Relaxed structures: HfTiO4

In HfTiO4, one Hf atom in 4 was replaced by Zr, Nb or Ta. All runs used one cell of 24 atoms, in which the atoms and the lattice relaxed.

Zr substituting for Hf in HfTiO4 (Pmc21), 1 in 4, relaxed in r2SCAN (our DFT code):
24
Lattice="0.0015 -6.1365 -3.8621 0.0015 -6.1365 3.8621 -9.3436 0.0023 0" pbc="T T T"
O -4.686 -7.679 -1.925
O -7.6 -6.354 -1.929
Ti -5.633 -6.167 -1.931
O -4.658 -4.613 -1.935
O -1.751 -3.3 -1.926
Ti -3.711 -3.099 -1.934
Hf -8.187 -12.268 0
O -6.062 -12.212 0
O -9.079 -10.57 0
Zr -1.131 -9.188 0
O -3.282 -9.13 0
O -0.226 -7.485 0
Hf -8.187 -6.101 0
O -6.064 -6.054 0
O -9.107 -4.418 0
Hf -1.157 -3.051 0
O -3.286 -2.987 0
O -0.242 -1.364 0
O -4.686 -7.679 1.925
O -7.6 -6.354 1.929
Ti -5.633 -6.167 1.931
O -4.658 -4.613 1.935
O -1.751 -3.3 1.926
Ti -3.711 -3.099 1.934

Zr substituting for Hf in HfTiO4 (Pmc21), 1 in 4, relaxed in PBEsol (VASP):
24
Lattice="0.0011 -6.1416 -3.8537 0.0011 -6.1416 3.8537 -9.3067 0.0016 0" pbc="T T T"
O -4.665 -7.681 -1.92
O -7.578 -6.347 -1.925
Ti -5.615 -6.167 -1.927
O -4.644 -4.613 -1.931
O -1.738 -3.293 -1.92
Ti -3.694 -3.097 -1.93
O -6.043 -12.224 0
O -9.064 -10.6 0
Zr -1.122 -9.198 0
O -3.269 -9.137 0
O -0.196 -7.508 0
Hf -8.154 -6.106 0
O -6.044 -6.057 0
O -9.097 -4.44 0
Hf -1.154 -3.056 0
O -3.271 -2.989 0
O -0.217 -1.386 0
Hf -8.157 -0.001 0
O -4.665 -7.681 1.92
O -7.578 -6.347 1.925
Ti -5.615 -6.167 1.927
O -4.644 -4.613 1.931
O -1.738 -3.293 1.92
Ti -3.694 -3.097 1.93

Nb substituting for Hf in HfTiO4 (Pmc21), 1 in 4, spin-polarized, relaxed in r2SCAN (our DFT code):
24
Lattice="-0.0196 -6.1486 -3.9023 -0.0196 -6.1486 3.9023 -9.1881 -0.0301 0" pbc="T T T"
O -4.644 -7.8 -1.958
O -7.576 -6.292 -1.955
Ti -5.573 -6.247 -1.956
O -4.586 -4.712 -1.956
O -1.636 -9.282 -1.915
Ti -3.645 -3.176 -1.924
Hf -8.109 -12.231 0
O -9.077 -10.503 0
O -3.16 -9.288 0
Nb -1.19 -9.138 0
O -0.332 -7.51 0
O -6.017 -6.2 0
Hf -8.075 -6.134 0
O -8.941 -4.425 0
O -3.169 -3.148 0
Hf -1.103 -2.999 0
O -0.236 -1.286 0
O -5.998 -0.049 0
O -1.636 -9.282 1.915
Ti -3.645 -3.176 1.924
O -4.644 -7.8 1.958
O -7.576 -6.292 1.955
Ti -5.573 -6.247 1.956
O -4.586 -4.712 1.956

Nb substituting for Hf in HfTiO4 (Pmc21), 1 in 4, spin-polarized, relaxed in PBEsol (VASP):
24
Lattice="-0.0087 -6.1648 -3.8932 -0.0087 -6.1648 3.8932 -9.1592 -0.0139 0" pbc="T T T"
O -4.599 -7.773 -1.952
O -1.621 -9.287 -1.914
O -7.535 -6.251 -1.949
Ti -5.543 -6.22 -1.949
O -4.583 -4.672 -1.947
Ti -3.631 -3.14 -1.921
Hf -8.053 -12.274 0
O -9.105 -10.603 0
O -3.147 -9.295 0
Nb -1.174 -9.197 0
O -0.225 -7.618 0
Hf -8.036 -6.162 0
O -5.98 -6.197 0
O -8.995 -4.508 0
O -3.164 -3.136 0
Hf -1.104 -3.039 0
O -0.14 -1.381 0
O -5.973 -0.026 0
O -1.621 -9.287 1.914
O -7.535 -6.251 1.949
Ti -5.543 -6.22 1.949
O -4.583 -4.672 1.947
Ti -3.631 -3.14 1.921
O -4.599 -7.773 1.952

Ta substituting for Hf in HfTiO4 (Pmc21), 1 in 4, spin-polarized, relaxed in r2SCAN (our DFT code) (doubtful):
24
Lattice="-0.023 -6.1529 -3.9015 -0.023 -6.1529 3.9015 -9.2035 -0.0349 0" pbc="T T T"
O -4.662 -7.789 -1.961
O -7.593 -6.324 -1.955
Ti -5.586 -6.24 -1.955
O -4.596 -4.7 -1.956
O -1.61 -3.154 -1.993
Ti -3.657 -3.166 -1.92
Hf -8.126 -12.26 0
O -9.123 -10.549 0
O -3.166 -9.248 0
Ta -1.201 -9.16 0
O -0.327 -7.54 0
Hf -8.091 -6.161 0
O -6.035 -6.185 0
O -8.973 -4.461 0
O -3.169 -3.113 0
Hf -1.103 -3.015 0
O -0.22 -1.314 0
O -6.01 -0.031 0
Ti -3.657 -3.166 1.92
O -4.662 -7.789 1.961
O -7.593 -6.324 1.955
Ti -5.586 -6.24 1.955
O -4.596 -4.7 1.956
O -1.61 -3.154 1.993

Ta substituting for Hf in HfTiO4 (Pmc21), 1 in 4, spin-polarized, relaxed in PBEsol (VASP):
24
Lattice="-0.0065 -6.1775 -3.8953 -0.0065 -6.1775 3.8953 -9.1673 -0.0105 0" pbc="T T T"
O -4.606 -7.783 -1.953
O -1.61 -9.301 -1.912
O -7.541 -6.259 -1.95
Ti -5.545 -6.226 -1.95
O -4.586 -4.673 -1.948
Ti -3.642 -3.139 -1.919
Hf -8.052 -12.305 0
O -9.131 -10.648 0
O -3.145 -9.298 0
Ta -1.172 -9.223 0
O -0.211 -7.642 0
Hf -8.038 -6.175 0
O -5.987 -6.201 0
O -9.014 -4.529 0
O -3.155 -3.132 0
Hf -1.097 -3.051 0
O -0.118 -1.404 0
O -5.982 -0.018 0
O -1.61 -9.301 1.912
O -7.541 -6.259 1.95
Ti -5.545 -6.226 1.95
O -4.586 -4.673 1.948
Ti -3.642 -3.139 1.919
O -4.606 -7.783 1.953
